Crystal record: Ga2Al5N7 (Imm2)

The starting structure is that of AlN (F-43m), with 2/7 of the Al replaced by Ga in one ordered arrangement.

Method
Our DFT code relaxed the cell in r2SCAN, with our DFT code's soft PAW datasets, plane waves to 500 eV, Gaussian smearing of 0.02 eV. A copy was also relaxed with PBEsol (our DFT code) and the machine-learned potential MACE-MPA-0.

Computing times, on virtual CPUs of a shared AMD EPYC server
Method | k-points | One run
r2SCAN (our DFT code) | 8×8×8 | 1.9 min on 1 CPU
r2SCAN (VASP) | 8×8×8 | not given
PBEsol (our DFT code) | 8×8×8 | 70 s on 1 CPU
mBJ (VASP) | 8×8×8 | not given
TASK (VASP) | 8×8×8 | not given
HSE06 (our DFT code) | 4×4×4 | 1.7 min on 1 CPU
HSE12s (VASP) | 5×5×5 | not given
HSE06 (VASP) | 4×4×4 | not given
MACE-MPA-0 | n/a | under 1 s on 1 CPU
One run is the wall time to compute the 14-atom cell from scratch, at fixed geometry with those k-points, plus any analysis of its bands, orbitals and charges, which differs between methods. Semilocal runs correct the energies, forces and stresses of HSE06 (our DFT code) and HSE06 (VASP) for a coarse k-mesh, and a single run's time leaves them out.

The hardness isn't simulated, but is estimated as 0.151 times the shear modulus, by Teter's empirical rule. In tests on known covalent crystals, that was typically within 20% of the measured hardness, and at times 50% off. It leaves out the hardening of real samples by alloying, dopants and other defects.

Structure
The crystal is orthorhombic (Imm2). Its primitive cell in extended XYZ format, in Å:
14
Lattice="-3.117 0 0 0 0 -4.4012 1.5585 -10.9114 -2.2006" pbc="T T T"
N -1.559 -7.737 -5.475
N 0 -6.232 -3.288
N -1.559 -4.679 -1.088
N 0 -3.174 -3.274
N -1.559 -1.569 -1.158
N 0 0 -3.263
N 0 -9.343 -3.359
Al 0 -7.768 -4.4
Al -1.559 -6.219 -2.199
Al 0 -4.692 -4.4
Al -1.559 -3.143 -2.2
Al -1.559 0 -2.204
Ga 0 -1.578 -4.402
Ga -1.559 -9.333 -2.201

Properties
Method | Formation energy (eV/atom) | Bulk modulus (GPa) | Vickers hardness estimate (GPa) | Shear modulus (GPa)
r2SCAN | −1.334 | n/a | n/a | n/a
PBEsol | −1.201 | 197 | 17.3 | 114
MACE-MPA-0 | −1.188 | 186 | 16.8 | 111

Stability
At 0 K, PBEsol finds no imaginary vibration at the zone centre.